Trigonal HgGaCl from first principles

The starting structure is a calculated one from the Alexandria database (agm001268052).

Method
The geometry is from rev-vdW-DF2 (Quantum ESPRESSO, 50 Ry cutoff) under symmetry constraints. Single-point runs followed with the hybrid HSE06 (VASP) and TM (VASP). Values from r2SCAN+rVV10 (VASP) follow a separate relaxation.

Computing times, on virtual CPUs of a shared Intel Xeon server
Method | k-points | One run
rev-vdW-DF2 (Quantum ESPRESSO) | 10×10×7 | 3.7 min on 2 CPUs
TM (VASP) | 10×10×7 | not given
r2SCAN+rVV10 (VASP) | 10×10×7 | not given
HSE06 (VASP) | 5×5×4 | not given
HSE12 (VASP) | 5×5×4 | not given
One run is the wall time to compute the 3-atom cell from scratch, at fixed geometry with those k-points, plus any analysis of its bands, orbitals and charges, which differs between methods.

Spin-orbit coupling is left out of the properties listed below, though the crystal holds Hg. TM is Tao and Mo's meta-GGA, which comes from an expansion of the density matrix. TM typically makes a semiconductor's gap 1.0 eV too narrow.

Structure
The crystal is trigonal (P3m1). Its primitive cell in fractional coordinates:
a, b, c = 4.218, 4.218, 5.515 Å; α, β, γ = 90°, 90°, 120°
Cl 0.6667 0.3333 0.5623
Ga 0.3333 0.6667 0.3154
Hg 0 0 0.9872

Properties
Band gap (eV): rev-vdW-DF2 gives 1.04, HSE06 gives 1.22, TM gives 0.84, r2SCAN+rVV10 gives 0.50
Formation energy (eV/atom): rev-vdW-DF2 gives −0.514, r2SCAN+rVV10 gives −0.433
Volume per atom (Å³): rev-vdW-DF2 gives 28.33, r2SCAN+rVV10 gives 26.70
Bulk modulus (GPa): r2SCAN+rVV10 gives 22
Harmonic-mean electron mass (m_e): rev-vdW-DF2 gives 0.344, TM gives 0.335, r2SCAN+rVV10 gives 0.294
Harmonic-mean hole mass (m_e): rev-vdW-DF2 gives 0.57, TM gives 0.56, r2SCAN+rVV10 gives 0.46
Shear modulus (GPa): r2SCAN+rVV10 gives 4
Debye temperature from elasticity (K): r2SCAN+rVV10 gives 88

In rev-vdW-DF2 the gap is indirect; the valence edge is mainly Ga s and Cl p; the conduction edge is mainly Hg p and Ga p.

Stability
At 0 K, rev-vdW-DF2 in the program VASP finds no imaginary vibration at the zone centre.